Relaxed structures: TaW5Mo2

One point defect at a time was put into TaW5Mo2: W vacancy (next to 2 Mo, 2 Ta and 4 W); W vacancy (next to 1 Mo, 1 Ta and 6 W). The perfect cell has 32 atoms. Its lattice was held, and the atoms relaxed.

TaW5Mo2 (Pm), relaxed in r2SCAN:
{"group": "Pm", "cell": {"a": 2.759, "b": 4.487, "c": 10.412, "beta": 95.0}, "sites": [["Mo", "1b", 0.3752, 0.5, 0.1247], ["Mo", "1b", 0.622, 0.5, 0.8777], ["Ta", "1b", 0.8731, 0.5, 0.6256], ["W", "1a", 0.2574, 0, 0.7528], ["W", "1a", 0.4948, 0, 0.4977], ["W", "1a", 0.749, 0, 0.248], ["W", "1a", 0.9997, 0, 0.0015], ["W", "1b", 0.1288, 0.5, 0.372]]}

A neutral W vacancy (next to 2 Mo, 2 Ta and 4 W) in TaW5Mo2 (Pm), 32-atom cell, relaxed in r2SCAN:
31
Lattice="-5.5178 4.4874 -0.0032 -5.5178 -4.4874 -0.0032 1.8454 0 10.3731" pbc="T T T"
W -11.019 0 0.011
W -8.275 0 0.016
Mo -4.583 -2.253 1.272
Mo -7.343 -2.232 1.256
Mo -7.343 2.232 1.256
Mo -4.583 2.253 1.272
W -6.469 0 2.577
W -3.689 0 2.564
W -0.935 0 2.573
Ta -2.774 -2.319 3.837
Ta -2.774 2.319 3.837
Ta -5.527 -2.251 3.867
Ta -5.527 2.251 3.867
W -10.105 0 5.211
W -7.325 0 5.219
W -4.559 0 5.205
W -1.82 0 5.203
W -3.685 -2.252 6.499
W -6.452 -2.244 6.507
W -6.452 2.244 6.507
W -3.685 2.252 6.499
W -8.265 0 7.804
W -5.509 0 7.807
W -2.751 0 7.8
W 0.014 0 7.809
Mo -4.593 -2.25 9.066
Mo -1.836 -2.249 9.085
Mo -1.836 2.249 9.085
Mo -4.593 2.25 9.066
W -3.664 0 10.365
W -0.913 0 10.357

A neutral W vacancy (next to 2 Mo, 2 Ta and 4 W) in TaW5Mo2 (Pm), 32-atom cell, relaxed in PBEsol:
31
Lattice="-5.4844 4.4647 -0.0061 -5.4844 -4.4647 -0.0061 1.8397 0 10.3239" pbc="T T T"
W -10.952 0 0.004
W -8.227 0 0.015
Mo -7.298 -2.222 1.247
Mo -7.298 2.222 1.247
Mo -4.556 -2.243 1.262
Mo -4.556 2.243 1.262
W -3.663 0 2.548
W -6.427 0 2.561
W -0.924 0 2.554
Ta -2.754 -2.305 3.817
Ta -5.49 -2.24 3.844
Ta -5.49 2.24 3.844
Ta -2.754 2.305 3.817
W -7.28 0 5.189
W -4.532 0 5.176
W -1.81 0 5.172
W 0.924 0 5.192
W -6.408 -2.231 6.472
W -3.658 -2.24 6.466
W -6.408 2.231 6.472
W -3.658 2.24 6.466
W -8.211 0 7.762
W -5.471 0 7.771
W -2.73 0 7.761
W 0.017 0 7.768
Mo -4.56 -2.24 9.023
Mo -1.82 -2.237 9.043
Mo -4.56 2.24 9.023
Mo -1.82 2.237 9.043
W -3.639 0 10.316
W -0.901 0 10.308

A neutral W vacancy (next to 1 Mo, 1 Ta and 6 W) in TaW5Mo2 (Pm), 32-atom cell, relaxed in r2SCAN:
31
Lattice="-5.5178 4.4874 -0.0032 -5.5178 -4.4874 -0.0032 1.8454 0 10.3731" pbc="T T T"
Mo -7.341 -2.244 1.25
Mo -4.581 -2.244 1.285
Mo -7.357 2.244 1.251
Mo -4.586 2.244 1.257
W -9.213 0.01 2.571
W -6.459 0.008 2.558
W -3.695 -0.01 2.574
W -0.942 -0.008 2.561
Ta -5.524 -2.244 3.895
Ta -5.527 2.244 3.886
Ta -2.759 2.244 3.878
Ta -2.772 -2.244 3.975
W -10.084 0.005 5.216
W -7.34 -0.006 5.228
W -4.566 -0.005 5.219
W -1.822 0.006 5.231
W -6.413 -2.244 6.5
W -6.461 2.244 6.514
W -3.687 2.244 6.517
W -8.279 0.023 7.771
W -5.498 -0.02 7.785
W -2.761 -0.023 7.775
W 0.019 0.02 7.788
Mo -1.844 -2.244 9.042
Mo -4.59 -2.244 9.051
Mo -4.587 2.244 9.072
Mo -1.836 2.244 9.063
W -9.182 0.005 10.336
W -3.664 -0.005 10.34
W -6.432 0.006 10.353
W -0.914 -0.006 10.356

A neutral W vacancy (next to 1 Mo, 1 Ta and 6 W) in TaW5Mo2 (Pm), 32-atom cell, relaxed in PBEsol:
31
Lattice="-5.4844 4.4647 -0.0061 -5.4844 -4.4647 -0.0061 1.8397 0 10.3239" pbc="T T T"
Mo -7.298 -2.232 1.238
Mo -7.31 2.232 1.246
Mo -4.558 2.232 1.249
Mo -4.554 -2.232 1.275
W -6.415 0.007 2.542
W -0.931 -0.007 2.548
W -9.153 0.01 2.552
W -3.668 -0.01 2.558
Ta -5.488 -2.232 3.871
Ta -2.751 -2.232 3.948
Ta -5.489 2.232 3.866
Ta -2.74 2.232 3.857
W -10.023 0.008 5.184
W -7.294 -0.006 5.196
W -4.539 -0.008 5.19
W -1.81 0.006 5.203
W -6.37 -2.232 6.464
W -6.42 2.232 6.482
W -3.66 2.232 6.484
W -8.225 0.026 7.731
W -5.463 -0.018 7.745
W -2.741 -0.026 7.738
W 0.021 0.018 7.751
Mo -4.558 -2.232 9.004
Mo -1.827 -2.232 9.002
Mo -4.557 2.232 9.028
Mo -1.821 2.232 9.016
W -9.122 0.005 10.283
W -6.387 0.007 10.3
W -3.638 -0.005 10.289
W -0.903 -0.007 10.306
